Relaxed structures: Ca2MgS3

In Ca2MgS3, every Ca atom was replaced by Sr or Ba. Each began in the structure of Ca2MgS3, and the atoms and the lattice relaxed within its symmetry.

Ca2MgS3 (P-3m1), relaxed in LDA (GPAW):
{"group": "P-3m1", "cell": {"a": 3.839, "c": 9.395}, "sites": [["Ca", "2d", "1/3", "2/3", 0.3252], ["Mg", "1a", 0, 0, 0], ["S", "1b", 0, 0, 0.5], ["S", "2d", "1/3", "2/3", 0.8505]]}

Ca2MgS3 (P-3m1), relaxed in vdW-DF-C09 (SIESTA):
{"group": "P-3m1", "cell": {"a": 3.892, "c": 9.51}, "sites": [["Ca", "2d", "1/3", "2/3", 0.3256], ["Mg", "1a", 0, 0, 0], ["S", "1b", 0, 0, 0.5], ["S", "2d", "1/3", "2/3", 0.8495]]}

Sr2MgS3 (P-3m1), relaxed in vdW-DF-C09 (SIESTA):
{"group": "P-3m1", "cell": {"a": 4.059, "c": 9.919}, "sites": [["Mg", "1a", 0, 0, 0], ["S", "1b", 0, 0, 0.5], ["S", "2d", "1/3", "2/3", 0.8609], ["Sr", "2d", "1/3", "2/3", 0.3197]]}

Ba2MgS3 (P-3m1), relaxed in LDA (GPAW):
{"group": "P-3m1", "cell": {"a": 4.178, "c": 10.263}, "sites": [["Ba", "2d", "1/3", "2/3", 0.3125], ["Mg", "1a", 0, 0, 0], ["S", "1b", 0, 0, 0.5], ["S", "2d", "1/3", "2/3", 0.8733]]}

Ba2MgS3 (P-3m1), relaxed in vdW-DF-C09 (SIESTA):
{"group": "P-3m1", "cell": {"a": 4.229, "c": 10.362}, "sites": [["Ba", "2d", "1/3", "2/3", 0.3132], ["Mg", "1a", 0, 0, 0], ["S", "1b", 0, 0, 0.5], ["S", "2d", "1/3", "2/3", 0.8723]]}

Sr2MgS3 (P-3m1), held on the lattice of Ca2MgS3, relaxed in r2SCAN (VASP):
{"group": "P-3m1", "cell": {"a": 3.914, "c": 9.596}, "sites": [["Mg", "1a", 0, 0, 0], ["S", "1b", 0, 0, 0.5], ["S", "2d", "1/3", "2/3", 0.8638], ["Sr", "2d", "1/3", "2/3", 0.3182]]}

Sr2MgS3 (P-3m1), held on the lattice of Ca2MgS3, relaxed in PBEsol (Quantum ESPRESSO):
{"group": "P-3m1", "cell": {"a": 3.879, "c": 9.49}, "sites": [["Mg", "1a", 0, 0, 0], ["S", "1b", 0, 0, 0.5], ["S", "2d", "1/3", "2/3", 0.8628], ["Sr", "2d", "1/3", "2/3", 0.3184]]}

Sr2MgS3 (P-3m1), held on the lattice of Ca2MgS3, relaxed in LDA (GPAW):
{"group": "P-3m1", "cell": {"a": 3.839, "c": 9.396}, "sites": [["Mg", "1a", 0, 0, 0], ["S", "1b", 0, 0, 0.5], ["S", "2d", "1/3", "2/3", 0.8638], ["Sr", "2d", "1/3", "2/3", 0.3179]]}

Sr2MgS3 (P-3m1), held on the lattice of Ca2MgS3, relaxed in vdW-DF-C09 (SIESTA):
{"group": "P-3m1", "cell": {"a": 3.892, "c": 9.51}, "sites": [["Mg", "1a", 0, 0, 0], ["S", "1b", 0, 0, 0.5], ["S", "2d", "1/3", "2/3", 0.8629], ["Sr", "2d", "1/3", "2/3", 0.3183]]}
